Relaxed structures from a DFT study of W on In's site in InSb (F-43m)

They can include metastable forms and reference structures, such as a clean host or a free molecule. Learned potentials proposed many of the starting structures, and made any amorphous part.

A periodic cell (In26Sb27W, charge +3), relaxed in r2SCAN+rVV10:
54
Lattice="9.7811 0 -9.7811 0 9.7811 -9.7811 9.7811 9.7811 0" pbc="T T T"
Sb 11.239 11.259 -18.12
Sb 18.02 18.023 -18.031
Sb 14.677 14.677 -17.911
In 13.072 9.781 -16.269
Sb 11.412 8.165 -14.66
Sb 14.675 11.502 -14.667
Sb 11.431 14.682 -14.666
Sb 17.923 14.679 -14.668
Sb 14.672 17.935 -14.672
Sb 8.175 11.381 -14.646
In 16.284 9.784 -13.058
In 6.516 6.529 -13.039
In 9.79 9.76 -13.006
In 13.013 13.051 -13.004
Sb 11.394 4.92 -11.399
Sb 8.14 8.143 -11.418
Sb 14.656 8.163 -11.416
Sb 4.918 11.382 -11.388
Sb 11.407 11.402 -11.41
Sb 8.165 14.634 -11.401
Sb 14.672 14.675 -11.416
Sb 11.33 18.032 -11.305
Sb 18.092 11.277 -11.243
In 9.774 6.555 -9.784
In 6.554 9.764 -9.769
In 13.004 9.757 -9.795
In 9.777 12.998 -9.782
W 9.773 19.494 -9.785
In 6.494 3.294 -9.718
In 3.275 6.513 -9.716
Sb 8.164 4.918 -8.164
Sb 8.153 11.401 -8.151
Sb 14.641 11.373 -8.178
Sb 11.392 14.63 -8.167
Sb 11.412 8.139 -8.15
Sb 4.907 8.165 -8.146
In 9.768 9.755 -6.554
In 6.505 0.059 -6.503
In 3.277 3.268 -6.507
In 9.727 3.308 -6.483
In 0.053 6.516 -6.51
In 6.511 6.52 -6.505
In 13.042 6.537 -6.522
In 6.56 13.05 -6.545
Sb 4.889 4.885 -4.891
Sb 8.147 8.163 -4.9
Sb 11.385 11.376 -4.92
In 3.281 0.061 -3.278
In 0.058 3.293 -3.287
In 6.509 3.272 -3.275
In 3.272 6.521 -3.272
In 9.737 6.524 -3.262
In 3.299 3.312 -0.059
In 6.511 6.513 -0.058

A periodic cell (In26Sb27W, charge +1, atomic moments summing to 1.7 μB), relaxed in r2SCAN+rVV10:
54
Lattice="9.7811 0 -9.7811 0 9.7811 -9.7811 9.7811 9.7811 0" pbc="T T T"
Sb 11.289 11.313 -18.059
Sb 17.981 17.996 -17.985
Sb 14.665 14.66 -17.927
In 13.035 9.8 -16.308
Sb 11.42 8.165 -14.665
Sb 8.158 11.407 -14.654
Sb 14.674 11.45 -14.67
Sb 11.416 14.661 -14.679
Sb 17.93 14.665 -14.663
Sb 14.67 17.929 -14.672
In 6.519 6.522 -13.038
In 9.783 9.772 -13.028
In 16.312 9.796 -13.031
In 13.028 13.043 -13.024
Sb 11.412 4.909 -11.411
Sb 8.149 8.143 -11.414
Sb 14.666 8.164 -11.416
Sb 4.913 11.408 -11.404
Sb 11.407 11.405 -11.41
Sb 8.162 14.666 -11.402
Sb 14.676 14.663 -11.411
Sb 11.364 17.998 -11.353
Sb 18.047 11.325 -11.29
In 9.781 6.532 -9.781
In 6.537 9.772 -9.779
In 13.026 9.771 -9.783
In 9.781 13.025 -9.78
W 9.774 19.486 -9.785
In 6.525 3.26 -9.744
In 3.272 6.525 -9.747
Sb 8.15 4.909 -8.15
Sb 8.153 11.405 -8.152
Sb 14.647 11.407 -8.159
Sb 11.399 14.665 -8.159
Sb 11.411 8.143 -8.15
Sb 4.9 8.166 -8.141
In 6.512 0.046 -6.513
In 3.258 3.278 -6.519
In 9.752 3.258 -6.529
In 0.025 6.528 -6.508
In 6.513 6.526 -6.506
In 13.041 6.521 -6.522
In 9.779 9.771 -6.533
In 6.54 13.045 -6.532
Sb 4.89 4.887 -4.891
Sb 8.147 8.163 -4.893
Sb 11.402 11.406 -4.91
In 3.27 0.046 -3.266
In 0.033 3.26 -3.252
In 6.525 3.278 -3.26
In 3.274 6.526 -3.268
In 9.766 6.524 -3.267
In 3.255 3.258 -0.032
In 6.512 6.522 -0.023

A periodic cell (In26Sb27W, charge -1, atomic moments summing to 1.6 μB), relaxed in r2SCAN+rVV10:
54
Lattice="9.7811 0 -9.7811 0 9.7811 -9.7811 9.7811 9.7811 0" pbc="T T T"
In 16.34 16.324 -19.536
Sb 18.14 18.019 -18.134
Sb 11.36 11.332 -17.948
Sb 14.664 14.681 -17.931
In 16.392 19.475 -16.395
In 9.779 13.038 -16.278
In 16.301 13.052 -16.305
In 13.069 16.319 -16.276
In 19.555 16.326 -16.329
Sb 11.412 8.146 -14.667
Sb 8.127 11.393 -14.69
Sb 14.669 11.428 -14.672
Sb 11.421 14.688 -14.667
Sb 17.928 14.686 -14.673
Sb 14.674 18 -14.672
In 16.276 16.318 -13.063
In 13.045 6.521 -13.027
In 9.776 9.79 -13.047
In 6.514 13.025 -13.044
In 13.044 13.052 -13.033
In 9.793 16.321 -13.014
In 12.951 19.478 -12.957
Sb 11.412 4.876 -11.402
Sb 8.148 8.146 -11.416
Sb 14.681 8.149 -11.402
Sb 17.992 11.305 -11.382
Sb 4.868 11.391 -11.43
Sb 11.409 11.411 -11.408
Sb 8.134 14.669 -11.426
Sb 14.678 14.681 -11.406
Sb 11.199 18.023 -11.222
W 9.791 0.125 -9.773
In 9.782 6.52 -9.777
In 6.514 9.787 -9.787
In 13.048 9.786 -9.774
In 3.26 13.011 -9.768
In 16.312 13.006 -9.792
In 9.778 13.059 -9.783
In 12.997 16.33 -9.803
Sb 8.15 4.875 -8.156
Sb 4.883 8.146 -8.16
Sb 8.151 11.413 -8.155
Sb 11.414 8.148 -8.143
Sb 14.691 11.395 -8.136
Sb 11.421 14.667 -8.14
In 3.269 3.25 -6.516
In 6.521 6.521 -6.529
In 3.274 9.781 -6.507
In 9.784 9.79 -6.512
Sb 4.89 4.891 -4.889
Sb 8.15 8.146 -4.892
Sb 11.43 11.399 -4.876
In 6.508 9.784 -3.275
In 9.785 13.031 -3.268

A periodic cell (In26Sb27W, charge -1, atomic moments summing to 3 μB), relaxed in r2SCAN+rVV10:
54
Lattice="9.7811 0 -9.7811 0 9.7811 -9.7811 9.7811 9.7811 0" pbc="T T T"
In 13.019 13.033 -19.527
In 16.321 16.309 -19.539
Sb 11.321 11.332 -18.016
Sb 18.045 17.966 -18.03
Sb 14.665 14.673 -17.924
In 6.579 9.78 -16.351
In 13.015 9.833 -16.325
In 9.817 13.037 -16.32
In 16.292 13.044 -16.291
In 13.061 16.311 -16.284
In 19.548 16.304 -16.309
Sb 11.418 8.15 -14.689
Sb 8.165 11.416 -14.678
Sb 14.672 11.408 -14.671
Sb 11.424 14.673 -14.677
Sb 17.918 14.677 -14.665
Sb 14.671 17.988 -14.672
In 16.282 16.314 -13.056
In 13.044 6.536 -13.035
In 9.789 9.771 -13.047
In 16.33 9.83 -13.016
In 6.517 13.033 -13.039
In 13.054 13.043 -13.049
In 19.531 13.042 -13.024
In 9.803 16.305 -13.028
Sb 11.416 4.883 -11.415
Sb 8.149 8.144 -11.412
Sb 14.695 8.152 -11.413
Sb 4.877 11.411 -11.397
Sb 11.415 11.411 -11.415
Sb 8.145 14.67 -11.416
Sb 14.675 14.678 -11.418
Sb 18.016 11.343 -11.334
Sb 11.302 17.97 -11.306
In 9.782 6.508 -9.78
In 6.514 9.771 -9.773
In 13.048 9.77 -9.788
In 9.781 13.046 -9.78
In 16.324 13.038 -9.811
In 13.023 16.31 -9.795
Sb 14.685 11.41 -8.167
Sb 8.147 4.883 -8.144
Sb 11.412 8.144 -8.149
Sb 4.868 8.152 -8.146
Sb 8.145 11.411 -8.147
Sb 11.417 14.667 -8.143
In 3.269 3.25 -6.519
In 6.522 6.537 -6.52
In 9.774 9.77 -6.513
Sb 4.891 4.891 -4.89
Sb 8.148 8.15 -4.869
Sb 11.395 11.417 -4.884
In 12.984 9.78 -3.21
W 9.773 9.771 -0.006

A periodic cell (In26Sb27W, charge -3), relaxed in r2SCAN+rVV10:
54
Lattice="9.7811 0 -9.7811 0 9.7811 -9.7811 9.7811 9.7811 0" pbc="T T T"
In 13.035 13.013 -19.505
In 16.384 16.358 -19.495
Sb 18.182 18.139 -18.216
Sb 11.414 11.308 -17.904
Sb 14.68 14.698 -17.936
In 19.468 16.361 -16.404
In 16.407 19.449 -16.418
In 9.82 13.021 -16.293
In 16.293 13.067 -16.288
In 13.083 16.313 -16.268
Sb 11.385 8.107 -14.689
Sb 8.125 11.398 -14.703
Sb 14.665 11.42 -14.675
Sb 11.421 14.693 -14.667
Sb 17.945 14.69 -14.667
Sb 14.675 18.022 -14.669
In 9.781 9.79 -13.063
In 16.26 16.299 -13.076
In 13.022 6.51 -13.021
In 6.519 13.016 -13.03
In 19.49 12.973 -13.02
In 13.059 13.066 -13.041
In 9.853 16.35 -12.973
In 12.927 19.448 -12.937
Sb 11.397 4.839 -11.413
Sb 8.143 8.142 -11.42
Sb 14.687 8.125 -11.404
Sb 18 11.199 -11.362
Sb 4.848 11.398 -11.424
Sb 11.415 11.414 -11.411
Sb 8.135 14.685 -11.432
Sb 14.675 14.693 -11.384
Sb 11.118 18.136 -11.174
In 16.335 12.964 -9.867
In 12.93 16.368 -9.872
In 9.78 6.498 -9.78
In 6.5 9.789 -9.781
In 13.069 9.788 -9.773
In 9.783 13.079 -9.777
W 9.83 0.225 -9.736
Sb 8.143 4.838 -8.168
Sb 4.869 8.11 -8.177
Sb 11.414 8.143 -8.145
Sb 8.149 11.414 -8.145
Sb 14.71 11.408 -8.137
Sb 11.43 14.69 -8.13
In 6.537 6.51 -6.543
In 3.292 9.738 -6.484
In 9.788 9.79 -6.49
In 13.044 13.024 -6.527
Sb 4.892 4.887 -4.889
Sb 8.157 8.121 -4.877
Sb 11.435 11.409 -4.859
In 6.499 9.777 -3.286

A periodic cell (In26Sb27W, charge -2, atomic moments summing to 0.7 μB), relaxed in r2SCAN+rVV10:
54
Lattice="9.7811 0 -9.7811 0 9.7811 -9.7811 9.7811 9.7811 0" pbc="T T T"
In 13.032 13.006 -19.528
Sb 18.11 18.034 -18.114
Sb 11.367 11.306 -17.958
Sb 14.672 14.68 -17.935
In 16.372 19.464 -16.373
In 9.81 13.016 -16.301
In 16.301 13.048 -16.299
In 13.074 16.31 -16.272
Sb 11.405 8.138 -14.676
Sb 8.127 11.397 -14.694
Sb 14.67 11.424 -14.663
Sb 11.418 14.681 -14.671
Sb 17.934 14.679 -14.667
Sb 14.656 18.001 -14.651
In 9.776 9.792 -13.051
In 16.269 16.307 -13.063
In 13.038 6.521 -13.026
In 6.503 13.008 -13.038
In 19.536 13.005 -13.028
In 13.055 13.069 -13.032
In 9.834 16.33 -12.991
In 12.92 19.454 -12.931
Sb 11.41 4.867 -11.406
Sb 8.147 8.143 -11.416
Sb 14.686 8.145 -11.402
Sb 18.011 11.266 -11.355
Sb 4.851 11.384 -11.423
Sb 11.413 11.416 -11.408
Sb 8.132 14.661 -11.437
Sb 14.674 14.692 -11.384
Sb 11.136 18.084 -11.185
In 9.778 6.507 -9.772
In 6.5 9.777 -9.781
In 13.056 9.79 -9.769
In 16.329 12.992 -9.833
In 9.775 13.064 -9.775
In 6.571 16.319 -9.754
In 12.952 16.355 -9.844
W 9.768 0.118 -9.731
Sb 8.146 4.859 -8.153
Sb 4.871 8.121 -8.164
Sb 8.149 11.401 -8.151
Sb 11.415 8.144 -8.142
Sb 14.705 11.399 -8.136
Sb 11.432 14.663 -8.133
In 9.755 16.32 -6.565
In 6.527 6.514 -6.533
In 3.282 9.774 -6.509
In 9.783 9.783 -6.496
In 13.052 13.015 -6.515
Sb 4.888 4.888 -4.887
Sb 8.155 8.123 -4.882
Sb 11.43 11.398 -4.863
In 6.526 9.782 -3.273

A periodic cell (In26Sb27W, charge -2, atomic moments summing to 2.3 μB), relaxed in r2SCAN+rVV10:
54
Lattice="9.7811 0 -9.7811 0 9.7811 -9.7811 9.7811 9.7811 0" pbc="T T T"
In 13.045 13.036 -19.526
Sb 18.194 17.947 -18.172
Sb 11.337 11.373 -17.988
Sb 14.666 14.697 -17.911
In 16.452 19.425 -16.449
In 13.016 9.832 -16.324
In 16.291 13.046 -16.295
In 9.814 13.051 -16.288
In 13.104 16.351 -16.244
Sb 11.415 8.146 -14.689
Sb 8.138 11.392 -14.723
Sb 14.676 11.408 -14.667
Sb 11.442 14.701 -14.675
Sb 17.9 14.71 -14.677
Sb 14.676 18.09 -14.664
In 9.774 9.784 -13.063
In 6.499 12.984 -13.059
In 19.531 13.067 -13.058
In 16.247 16.35 -13.087
In 13.047 6.538 -13.026
In 16.337 9.825 -13.01
In 13.05 13.044 -13.048
In 9.8 16.29 -13.007
In 12.88 19.428 -12.903
Sb 11.417 4.882 -11.409
Sb 8.144 8.145 -11.418
Sb 14.706 8.148 -11.398
Sb 4.832 11.385 -11.427
Sb 11.411 11.405 -11.413
Sb 18.003 11.39 -11.361
Sb 8.116 14.638 -11.443
Sb 14.668 14.702 -11.43
Sb 11.154 17.947 -11.169
W 9.776 0.109 -9.787
In 9.786 6.519 -9.775
In 6.497 9.783 -9.789
In 13.063 9.786 -9.774
In 16.296 13.047 -9.813
In 9.777 13.058 -9.783
In 6.567 16.298 -9.751
In 12.996 16.302 -9.797
Sb 4.862 8.148 -8.155
Sb 8.144 11.406 -8.152
Sb 8.149 4.88 -8.149
Sb 11.424 8.147 -8.137
Sb 14.726 11.391 -8.14
Sb 11.44 14.636 -8.121
In 9.775 16.298 -6.55
In 6.525 6.538 -6.527
In 9.785 9.786 -6.501
In 13.064 12.987 -6.501
Sb 4.891 4.89 -4.89
Sb 8.156 8.145 -4.866
Sb 11.414 11.4 -4.844

A periodic cell (In26Sb27W, atomic moments summing to 2.4 μB), relaxed in r2SCAN+rVV10:
54
Lattice="9.7811 0 -9.7811 0 9.7811 -9.7811 9.7811 9.7811 0" pbc="T T T"
Sb 11.36 11.297 -17.973
Sb 18.03 18.019 -18.038
Sb 14.664 14.67 -17.935
In 9.783 6.546 -16.31
In 13.065 9.789 -16.275
In 9.785 13.027 -16.307
In 16.304 13.055 -16.305
In 13.046 16.3 -16.298
Sb 11.417 8.153 -14.666
Sb 8.154 11.408 -14.665
Sb 14.669 11.446 -14.67
Sb 11.413 14.671 -14.676
Sb 17.935 14.671 -14.668
Sb 14.671 17.94 -14.672
In 16.28 9.789 -13.067
In 13.044 6.52 -13.034
In 9.786 9.778 -13.034
In 13.038 13.056 -13.032
In 16.297 16.299 -13.043
Sb 11.407 4.881 -11.404
Sb 8.149 8.145 -11.414
Sb 14.673 8.154 -11.415
Sb 17.989 11.275 -11.362
Sb 4.894 11.405 -11.406
Sb 11.411 11.415 -11.41
Sb 8.15 14.678 -11.412
Sb 14.678 14.671 -11.401
Sb 11.302 18.019 -11.319
W 9.788 0.037 -9.776
In 3.244 6.548 -9.777
In 9.782 6.522 -9.779
In 16.312 6.54 -9.777
In 6.529 9.777 -9.777
In 13.036 9.776 -9.786
In 3.247 13.02 -9.775
In 9.777 13.044 -9.783
In 16.323 13.014 -9.782
Sb 8.156 4.88 -8.155
Sb 14.667 11.404 -8.155
Sb 11.407 14.674 -8.152
Sb 11.413 8.146 -8.148
Sb 4.892 8.155 -8.146
Sb 8.148 11.416 -8.15
In 6.546 0.009 -6.541
In 3.264 3.269 -6.521
In 6.523 6.52 -6.523
In 9.776 9.778 -6.527
Sb 4.891 4.892 -4.89
Sb 8.145 8.152 -4.894
Sb 11.407 11.408 -4.899
In 6.52 3.268 -3.257
In 9.784 6.539 -3.256
In 3.237 0.011 -3.239
In 9.781 13.022 -3.244

A periodic cell (In26Sb27W, charge +2, atomic moments summing to 1.1 μB), relaxed in r2SCAN+rVV10:
54
Lattice="9.7811 0 -9.7811 0 9.7811 -9.7811 9.7811 9.7811 0" pbc="T T T"
Sb 11.303 11.304 -18.05
Sb 17.997 18.002 -17.988
Sb 14.673 14.663 -17.923
In 13.049 9.81 -16.29
In 13.055 16.314 -16.289
Sb 11.426 8.159 -14.66
Sb 8.16 11.404 -14.659
Sb 14.683 11.457 -14.66
Sb 11.423 14.668 -14.665
Sb 17.938 14.666 -14.664
Sb 14.678 17.94 -14.663
In 6.52 6.524 -13.042
In 9.781 9.779 -13.031
In 16.319 9.81 -13.025
In 13.031 13.054 -13.012
Sb 11.411 4.913 -11.407
Sb 8.144 8.141 -11.415
Sb 14.675 8.162 -11.409
Sb 4.909 11.41 -11.408
Sb 11.409 11.395 -11.408
Sb 8.16 14.658 -11.404
Sb 14.681 14.665 -11.404
Sb 18.052 11.322 -11.282
Sb 11.364 18.004 -11.335
In 9.78 6.544 -9.781
In 6.529 9.784 -9.782
In 13.032 9.783 -9.775
In 9.78 13.03 -9.781
W 9.782 19.506 -9.777
In 6.522 3.272 -9.733
In 3.269 6.527 -9.74
Sb 8.154 11.395 -8.152
Sb 11.404 14.651 -8.156
Sb 8.158 4.911 -8.148
Sb 11.419 8.133 -8.145
Sb 4.899 8.163 -8.138
Sb 14.655 11.402 -8.149
In 6.521 0.036 -6.517
In 3.257 3.277 -6.511
In 9.758 3.281 -6.511
In 0.038 6.531 -6.513
In 6.514 6.529 -6.505
In 9.783 9.777 -6.531
In 6.548 13.054 -6.532
Sb 4.89 4.886 -4.89
Sb 8.147 8.158 -4.89
Sb 11.405 11.395 -4.901
In 3.267 0.037 -3.254
In 0.042 3.273 -3.259
In 6.527 3.283 -3.265
In 3.281 6.531 -3.26
In 9.763 6.538 -3.253
In 3.266 3.279 -0.031
In 6.525 6.53 -0.019

A periodic cell (In63Sb64W, atomic moments summing to 2.4 μB), relaxed in r2SCAN+rVV10:
128
Lattice="-13.0415 0 13.0415 0 13.0415 13.0415 -13.0415 13.0415 0" pbc="T T T"
In -3.223 0.004 3.226
In -13.046 9.815 3.242
In -13.033 16.267 3.241
In -3.258 6.508 3.254
In -6.522 9.777 3.258
In -9.749 13.046 3.297
Sb -4.892 4.885 4.888
Sb -8.155 8.149 4.888
Sb -11.402 11.411 4.892
Sb -14.665 14.666 4.894
In -6.521 0 6.52
In -3.26 3.26 6.52
In -13.047 6.519 6.526
In -6.525 6.517 6.518
In -16.298 9.782 6.522
In -9.78 9.777 6.524
In -3.265 9.776 6.514
In -13.032 13.037 6.524
In -6.52 13.041 6.522
In -9.778 16.309 6.529
Sb -4.894 8.148 8.147
Sb -8.153 4.885 8.151
Sb -11.41 8.145 8.155
Sb -14.667 11.413 8.153
Sb -8.15 11.411 8.15
Sb -17.933 14.67 8.153
Sb -11.409 14.676 8.153
Sb -14.671 17.933 8.151
In -9.819 0.004 9.814
In -6.525 3.259 9.785
In -9.787 6.507 9.785
In -3.261 6.525 9.782
In -19.564 9.783 9.787
In -13.041 9.777 9.783
In -6.524 9.777 9.78
In -16.3 13.04 9.784
In -9.779 13.042 9.779
In -13.04 16.304 9.784
Sb -11.417 4.87 11.418
Sb -14.671 8.147 11.413
Sb -8.156 8.145 11.41
Sb -17.931 11.413 11.416
Sb -11.411 11.413 11.41
Sb -4.89 11.412 11.401
Sb -21.194 14.664 11.419
Sb -14.671 14.674 11.413
Sb -8.153 14.676 11.41
Sb -17.935 17.934 11.414
Sb -11.413 17.94 11.413
Sb -14.673 21.205 11.409
W -13.042 0.077 13.041
In -13.043 6.513 13.042
In -6.526 6.519 13.045
In -22.85 9.818 13.039
In -16.301 9.778 13.043
In -9.784 9.777 13.04
In -3.234 9.819 13.043
In -13.042 13.041 13.041
In -6.523 13.037 13.031
In -16.301 16.304 13.044
In -9.783 16.305 13.04
In -3.234 16.262 13.034
In -13.044 19.573 13.04
In -19.561 13.037 13.052
In -22.85 16.262 13.053
Sb -24.491 14.535 14.643
Sb -14.548 24.561 14.557
Sb -14.666 4.87 14.667
Sb -17.93 8.145 14.672
Sb -11.413 8.146 14.671
Sb -21.197 11.414 14.681
Sb -14.673 11.413 14.672
Sb -8.154 11.412 14.667
Sb -17.932 14.676 14.674
Sb -11.412 14.675 14.671
Sb -4.89 14.664 14.666
Sb -21.209 17.915 14.672
Sb -14.671 17.94 14.67
Sb -8.15 17.936 14.668
Sb -17.92 21.209 14.664
Sb -11.416 21.206 14.671
In -13.044 9.777 16.299
In -6.518 9.785 16.297
In -16.305 13.042 16.303
In -9.784 13.04 16.299
In -19.556 16.309 16.306
In -13.044 16.305 16.299
In -6.52 16.3 16.295
In -22.82 19.563 16.304
In -16.298 19.573 16.301
In -9.788 19.567 16.295
Sb -14.674 8.144 17.927
Sb -17.937 11.41 17.93
Sb -11.416 11.412 17.929
Sb -21.176 14.69 17.95
Sb -14.675 14.676 17.929
Sb -8.152 14.671 17.93
Sb -24.452 17.917 17.918
Sb -17.927 17.946 17.931
Sb -11.415 17.937 17.932
Sb -21.189 21.2 17.934
Sb -14.666 21.206 17.926
Sb -17.913 24.458 17.915
In -13.039 6.519 19.559
In -9.785 9.785 19.563
In -13.052 13.038 19.558
In -16.303 16.308 19.559
In -9.786 16.302 19.56
In -19.561 19.567 19.565
Sb -14.682 11.409 21.188
Sb -17.945 14.689 21.179
Sb -11.417 14.667 21.189
Sb -21.194 17.946 21.199
Sb -14.673 17.917 21.209
Sb -24.46 21.208 21.204
Sb -17.933 21.198 21.195
Sb -21.21 24.459 21.211
In -13.04 9.818 22.843
In -16.332 13.044 22.788
In -19.565 16.308 22.823
In -13.049 16.269 22.842
In -22.824 19.573 22.828
In -16.304 19.56 22.823
Sb -14.633 14.542 24.483
Sb -17.912 17.913 24.455
Sb -21.202 21.208 24.462
Sb -24.572 24.561 24.571
In -19.557 19.559 26.077

A periodic cell (In63Sb64W, charge +1, atomic moments summing to 1.7 μB), relaxed in r2SCAN+rVV10:
128
Lattice="-13.0415 0 13.0415 0 13.0415 13.0415 -13.0415 13.0415 0" pbc="T T T"
In -3.249 3.249 0.028
In -6.515 6.519 0.008
In -9.786 9.792 0.021
In -0.024 3.25 3.246
In -9.791 13.037 3.249
In -3.255 0.023 3.253
In -6.529 3.27 3.268
In -9.779 6.525 3.266
In -3.269 6.531 3.271
In -13.024 9.793 3.257
In -6.517 9.783 3.27
Sb -4.892 4.893 4.892
Sb -8.149 8.154 4.892
Sb -11.411 11.422 4.896
Sb -14.67 14.669 4.899
In -6.52 0.009 6.521
In -9.777 3.271 6.517
In -3.264 3.27 6.525
In -13.037 6.521 6.528
In -6.52 6.525 6.521
In -0.005 6.521 6.514
In -16.3 9.787 6.526
In -9.774 9.785 6.522
In -3.266 9.784 6.521
In -13.04 13.043 6.535
In -9.784 16.307 6.526
Sb -8.148 4.894 8.149
Sb -4.889 8.154 8.149
Sb -11.412 8.159 8.151
Sb -14.671 11.412 8.157
Sb -8.151 11.421 8.152
Sb -17.926 14.671 8.153
Sb -11.41 14.677 8.155
Sb -14.668 17.934 8.152
In -9.786 0.023 9.789
In -13.016 3.25 9.795
In -6.512 3.271 9.774
In -16.299 6.525 9.787
In -9.772 6.531 9.772
In -3.262 6.524 9.776
In -19.559 9.787 9.787
In -13.039 9.787 9.786
In -6.521 9.783 9.773
In -0.015 9.793 9.787
In -16.297 13.046 9.786
In -9.784 13.045 9.784
In -3.247 13.035 9.796
In -13.042 16.303 9.784
In -6.525 16.305 9.786
In -9.784 19.565 9.786
Sb -11.41 4.906 11.411
Sb -14.671 8.157 11.411
Sb -8.15 8.159 11.412
Sb -17.925 11.412 11.412
Sb -11.412 11.417 11.413
Sb -4.897 11.419 11.412
Sb -21.177 14.671 11.411
Sb -14.668 14.675 11.412
Sb -8.155 14.676 11.41
Sb -17.927 17.935 11.414
Sb -11.408 17.93 11.411
Sb -14.666 21.188 11.415
In -9.791 3.25 13.015
In -13.041 6.535 13.042
In -6.526 6.52 13.035
In -16.297 9.786 13.045
In -9.786 9.786 13.039
In -3.255 9.791 13.022
In -19.547 13.042 13.044
In -13.041 13.045 13.042
In -6.536 13.041 13.04
In -16.298 16.302 13.04
In -9.783 16.302 13.045
In -13.041 19.55 13.042
W -13.043 26.074 13.042
Sb -24.55 14.578 14.571
Sb -14.583 24.54 14.584
Sb -14.672 4.906 14.672
Sb -17.931 8.159 14.672
Sb -11.41 8.156 14.672
Sb -21.183 11.419 14.673
Sb -14.669 11.417 14.671
Sb -8.157 11.411 14.672
Sb -17.926 14.677 14.673
Sb -11.413 14.674 14.671
Sb -4.905 14.671 14.672
Sb -21.206 17.92 14.67
Sb -14.671 17.929 14.675
Sb -8.155 17.935 14.671
Sb -17.926 21.202 14.671
Sb -11.417 21.189 14.669
In -9.784 6.524 16.297
In -13.043 9.786 16.298
In -6.525 9.786 16.299
In -16.298 13.046 16.3
In -9.786 13.045 16.298
In -19.556 16.307 16.298
In -13.039 16.302 16.301
In -16.298 19.565 16.299
Sb -14.671 8.159 17.932
Sb -17.93 11.422 17.933
Sb -11.41 11.411 17.926
Sb -21.201 14.683 17.922
Sb -14.671 14.677 17.93
Sb -8.156 14.671 17.93
Sb -24.453 17.92 17.916
Sb -17.931 17.939 17.933
Sb -11.414 17.936 17.931
Sb -21.192 21.191 17.93
Sb -14.672 21.203 17.928
Sb -17.923 24.453 17.923
In -13.042 13.041 19.549
In -9.782 9.786 19.558
In -19.561 13.047 19.564
In -16.298 16.306 19.559
In -19.561 19.568 19.564
Sb -14.67 11.421 21.187
Sb -17.92 14.681 21.205
Sb -11.412 14.67 21.183
Sb -21.191 17.938 21.193
Sb -14.671 17.92 21.21
Sb -24.451 21.202 21.197
Sb -17.931 21.195 21.196
Sb -21.2 24.453 21.201
Sb -17.916 17.919 24.456
Sb -21.197 21.202 24.456
Sb -24.542 24.544 24.545
Sb -14.572 14.58 24.553

A periodic cell (In63Sb64W, atomic moments summing to 2.4 μB), relaxed in r2SCAN+rVV10:
128
Lattice="-13.0415 0 13.0415 0 13.0415 13.0415 -13.0415 13.0415 0" pbc="T T T"
In -3.235 0.001 3.239
In -13.04 9.808 3.243
In -13.031 16.278 3.249
In -3.255 6.501 3.255
In -6.518 9.767 3.257
In -9.773 13.044 3.272
Sb -4.891 4.881 4.888
Sb -8.153 8.144 4.889
Sb -11.405 11.41 4.899
Sb -14.668 14.668 4.894
In -6.521 -0.001 6.52
In -13.043 6.523 6.52
In -6.524 6.511 6.518
In -16.302 9.786 6.521
In -9.782 9.767 6.529
In -3.262 9.767 6.511
In -13.037 13.04 6.528
In -6.52 13.034 6.522
In -16.304 16.299 6.523
In -9.782 16.314 6.531
In -13.041 19.563 6.525
Sb -4.895 8.143 8.147
Sb -8.154 4.881 8.151
Sb -11.413 8.139 8.162
Sb -14.669 11.409 8.155
Sb -8.153 11.408 8.155
Sb -17.933 14.666 8.154
Sb -11.411 14.677 8.155
Sb -14.673 17.932 8.151
In -9.806 0.001 9.804
In -16.304 6.522 9.781
In -9.787 6.5 9.789
In -3.262 6.522 9.781
In -19.566 9.788 9.783
In -13.042 9.778 9.786
In -6.527 9.767 9.782
In -16.3 13.041 9.785
In -9.783 13.044 9.783
In -19.563 16.299 9.783
In -13.043 16.307 9.785
In -6.528 16.313 9.784
Sb -11.419 4.866 11.421
Sb -14.669 8.144 11.414
Sb -8.159 8.14 11.414
Sb -17.93 11.411 11.415
Sb -11.411 11.411 11.412
Sb -4.895 11.411 11.404
Sb -21.193 14.668 11.416
Sb -14.671 14.674 11.414
Sb -8.154 14.677 11.412
Sb -17.935 17.934 11.413
Sb -11.412 17.941 11.411
Sb -14.673 21.2 11.41
W -13.047 0.033 13.045
In -19.563 6.522 13.039
In -13.041 6.511 13.043
In -6.519 6.523 13.044
In -22.847 9.811 13.043
In -16.298 9.779 13.041
In -9.786 9.777 13.042
In -3.24 9.809 13.04
In -19.559 13.041 13.047
In -13.042 13.042 13.042
In -6.527 13.038 13.036
In -16.301 16.308 13.042
In -9.786 16.307 13.041
In -3.244 16.273 13.033
In -13.044 19.571 13.04
In -22.836 16.277 13.054
Sb -24.519 14.57 14.605
Sb -14.569 24.548 14.572
Sb -14.663 4.867 14.664
Sb -17.922 8.14 14.669
Sb -11.413 8.144 14.67
Sb -21.189 11.412 14.677
Sb -14.672 11.412 14.672
Sb -8.154 11.408 14.669
Sb -17.931 14.678 14.672
Sb -11.413 14.675 14.67
Sb -4.891 14.664 14.667
Sb -21.197 17.929 14.673
Sb -14.673 17.94 14.67
Sb -8.15 17.933 14.669
Sb -17.922 21.211 14.666
Sb -11.414 21.199 14.67
In -13.042 9.777 16.297
In -6.518 9.787 16.301
In -16.303 13.044 16.3
In -9.785 13.04 16.298
In -19.555 16.314 16.302
In -13.043 16.307 16.297
In -6.523 16.297 16.298
In -22.819 19.565 16.305
In -16.299 19.578 16.298
In -9.785 19.562 16.297
Sb -14.669 8.139 17.923
Sb -17.933 11.407 17.927
Sb -11.414 11.408 17.928
Sb -21.187 14.686 17.938
Sb -14.673 14.676 17.927
Sb -8.153 14.666 17.928
Sb -24.451 17.93 17.927
Sb -11.414 17.934 17.932
Sb -17.93 17.95 17.93
Sb -21.192 21.201 17.93
Sb -14.668 21.209 17.924
Sb -17.919 24.457 17.921
In -9.781 9.786 19.563
In -13.047 13.039 19.555
In -16.3 16.313 19.553
In -9.783 16.298 19.558
In -19.562 19.576 19.564
Sb -14.678 11.409 21.184
Sb -17.935 14.685 21.187
Sb -11.416 14.667 21.188
Sb -14.671 17.929 21.197
Sb -21.194 17.951 21.197
Sb -24.457 21.211 21.201
Sb -17.932 21.201 21.197
Sb -21.205 24.458 21.204
In -13.043 9.809 22.842
In -16.309 13.041 22.812
In -13.049 16.279 22.834
In -22.826 19.579 22.828
Sb -14.601 14.572 24.515
Sb -17.923 17.926 24.455
Sb -21.203 21.213 24.46
Sb -24.559 24.557 24.555
